Relaxed structures: YbCuAs2

Films of YbCuAs2 with (100) faces were cut to different thicknesses. Each has the bulk's composition, and bare surfaces. The in-plane lattice was held at the bulk's, and all atoms relaxed.

YbCuAs2 (P4/nmm), relaxed in r2SCAN:
{"group": "P4/nmm", "origin": 2, "cell": {"a": 3.893, "c": 9.755}, "sites": [["As", "2b", 0.25, 0.75, 0.5], ["As", "2c", 0.25, 0.25, 0.1538], ["Cu", "2a", 0.25, 0.75, 0], ["Yb", "2c", 0.25, 0.25, 0.7361]]}

The (100) surface of YbCuAs2 (P4/nmm), 3.9 Å film, relaxed in r2SCAN:
8
Lattice="3.8931 0 0 0 9.7536 0 0 0 14.9377" pbc="T T F"
As 0 0.564 5.846
As 1.947 5.237 6.692
Cu 1.947 9.36 6.685
Yb 1.947 2.435 7.083
Yb 0 7.318 7.855
As 0 4.516 8.245
Cu 0 0.394 8.253
As 1.947 9.19 9.092

The (100) surface of YbCuAs2 (P4/nmm), 3.9 Å film, relaxed in PBEsol:
8
Lattice="3.8738 0 0 0 9.4535 0 0 0 14.9377" pbc="T T F"
As 0 0.381 5.83
As 1.937 5.158 6.73
Cu 1.937 8.903 6.701
Yb 1.937 2.331 6.881
Yb 0 7.122 8.057
Cu 0 0.551 8.237
As 0 4.295 8.207
As 1.937 9.072 9.108

The (100) surface of YbCuAs2 (P4/nmm), 5.8 Å film, relaxed in r2SCAN:
12
Lattice="3.8931 0 0 0 9.7536 0 0 0 16.8753" pbc="T T F"
As 0 1.147 6.201
As 1.947 5.069 6.486
Yb 0 7.248 6.503
Cu 1.947 0.05 6.776
Cu 0 0.138 8.438
Yb 1.947 2.674 8.438
As 0 4.959 8.438
As 1.947 8.101 8.438
Cu 1.947 0.05 10.099
As 1.947 5.069 10.389
Yb 0 7.248 10.373
As 0 1.147 10.674

The (100) surface of YbCuAs2 (P4/nmm), 5.8 Å film, relaxed in PBEsol:
12
Lattice="3.8738 0 0 0 9.4535 0 0 0 16.8753" pbc="T T F"
As 0 1.156 6.23
As 1.937 4.924 6.512
Yb 0 7.079 6.458
Cu 1.937 0.023 6.769
Cu 0 0.069 8.438
Yb 1.937 2.553 8.438
As 0 4.829 8.438
As 1.937 7.763 8.438
Cu 1.937 0.023 10.106
As 1.937 4.924 10.364
Yb 0 7.079 10.417
As 0 1.156 10.646

The (100) surface of YbCuAs2 (P4/nmm), 7.8 Å film, relaxed in r2SCAN:
16
Lattice="3.8931 0 0 0 9.7536 0 0 0 18.813" pbc="T T F"
As 0 0.796 6.136
As 1.947 4.896 6.43
Yb 0 7.312 6.643
Cu 1.947 9.544 6.841
Yb 1.947 2.461 8.037
As 0 4.861 8.089
Cu 0 9.708 8.516
As 1.947 8.035 8.65
As 0 1.718 10.163
Cu 1.947 0.046 10.297
As 1.947 4.893 10.723
Yb 0 7.292 10.775
Cu 0 0.209 11.972
Yb 1.947 2.442 12.17
As 0 4.858 12.383
As 1.947 8.957 12.677

The (100) surface of YbCuAs2 (P4/nmm), 7.8 Å film, relaxed in PBEsol:
16
Lattice="3.8738 0 0 0 9.4535 0 0 0 18.813" pbc="T T F"
As 0 0.972 6.208
As 1.937 4.774 6.554
Yb 0 7.137 6.584
Cu 1.937 9.33 6.806
Yb 1.937 2.436 8.19
As 0 4.808 8.23
Cu 0 9.438 8.511
As 1.937 7.783 8.584
As 0 1.67 10.229
Cu 1.937 0.015 10.302
As 1.937 4.645 10.582
Yb 0 7.017 10.623
Cu 0 0.124 12.007
Yb 1.937 2.316 12.229
As 0 4.679 12.259
As 1.937 8.482 12.605

The (100) surface of YbCuAs2 (P4/nmm), 9.7 Å film, relaxed in r2SCAN:
20
Lattice="3.8931 0 0 0 9.7536 0 0 0 20.7506" pbc="T T F"
As 0 1.062 6.27
As 1.947 5.031 6.433
Yb 0 7.323 6.586
Cu 1.947 9.715 6.722
Yb 1.947 2.618 8.245
As 0 4.915 8.232
As 1.947 8.232 8.532
Cu 0 0.07 8.562
Cu 1.947 0.119 10.375
As 0 1.7 10.375
As 1.947 4.861 10.375
Yb 0 7.056 10.375
Cu 0 0.07 12.189
As 1.947 8.232 12.218
Yb 1.947 2.618 12.506
As 0 4.915 12.519
Cu 1.947 9.715 14.028
Yb 0 7.323 14.165
As 1.947 5.031 14.318
As 0 1.062 14.481

The (100) surface of YbCuAs2 (P4/nmm), 9.7 Å film, relaxed in PBEsol:
20
Lattice="3.8738 0 0 0 9.4535 0 0 0 20.7506" pbc="T T F"
As 0 1.099 6.285
As 1.937 4.854 6.476
Yb 0 7.115 6.558
Cu 1.937 9.414 6.726
Yb 1.937 2.509 8.277
As 0 4.774 8.282
Cu 0 0.06 8.55
As 1.937 7.911 8.528
Cu 1.937 0.085 10.375
As 0 1.676 10.375
As 1.937 4.709 10.375
Yb 0 6.903 10.375
Cu 0 0.06 12.201
As 1.937 7.911 12.223
Yb 1.937 2.509 12.474
As 0 4.774 12.468
Cu 1.937 9.414 14.025
Yb 0 7.115 14.192
As 1.937 4.854 14.274
As 0 1.099 14.466
